Crystal record: In2AlAs3 (Cmcm)

This crystal was derived from In2AlSb3 (I4/mmm; itself made from InSb by substitution) by rearranging the Al and In atoms into a pattern of space group Cmcm, then replacing Sb by As.

The geometry is from PBEsol (VASP, 450 eV cutoff) under symmetry constraints. Values from the machine-learned potential MACE-MPA-0 follow a separate relaxation.

Computing times, on virtual CPUs of a shared Intel Xeon server
Method | k-points | One run
PBEsol (VASP) | 6×6×6 | not given
r2SCAN (VASP) | 6×6×6 | not given
r2SCAN (GPAW) | 6×6×6 | 4.6 min on 8 CPUs
HLE17 (VASP) | 6×6×6 | not given
HSE06 (VASP) | 6×6×6 | not given
MACE-MPA-0 | n/a | under 1 s on 1 CPU
One run is the wall time to compute the 12-atom cell from scratch, at fixed geometry with those k-points, plus any analysis of its bands, orbitals and charges, which differs between methods. HSE06 (VASP) takes its exact exchange from every second k-point along each axis.

A machine-learned potential finds that this structure, once disturbed, distorts and gains at least 7 meV per atom. Optical values are for the mean permittivity over polarisations, from direct transitions, broadened by 0.1 eV or more, and lack excitons, local fields and phonons. They have a k-mesh of their own (8×8×8), which can leave them a few per cent off. Free electrons have Gaussian fillings of 0.2 eV here, and an assumed damping of 0.1 eV. In tests on known metals, the reflectance of orange or red light was typically 5 points off, but up to 30 in coloured ones such as copper and gold. In tests on known crystals, the index and extinction at 193 nm were typically 0.1 off, and at times 0.6.

The crystal is orthorhombic (Cmcm). Its primitive cell in extended XYZ format, in Å:
12
Lattice="3.9 3.9 0 3.9156 -3.9156 0 1.95 1.95 -8.3377" pbc="T T T"
Al 1.95 1.95 -0.071
Al 3.908 -0.008 -2.708
In 3.908 -0.008 -8.241
In 3.9 3.9 -2.876
In 1.95 1.95 -5.524
In 5.858 1.942 -5.593
As 3.908 -0.008 -5.303
As 3.9 3.9 -5.814
As 3.9 3.9 -0.007
As 3.908 -0.008 -0.122
As 1.95 1.95 -2.657
As 5.858 1.942 -2.773

Property | Method and value
Formation energy (eV/atom) | PBEsol gives −0.093, MACE-MPA-0 gives −0.074
Volume per atom (Å³) | PBEsol gives 21.22, MACE-MPA-0 gives 21.85
Reflectance at 589 nm (%) | PBEsol gives 58.2
Refractive index at 589 nm | PBEsol gives 5.05
Extinction coefficient at 193 nm | PBEsol gives 2.29

It has no band gap in PBEsol, and the states at the Fermi level are mainly As p. It has none in HSE06 either.

At 0 K, PBEsol finds no imaginary vibration at the zone centre, though MACE-MPA-0 finds it unstable, with imaginary vibration at the zone centre (down to 56i cm⁻¹).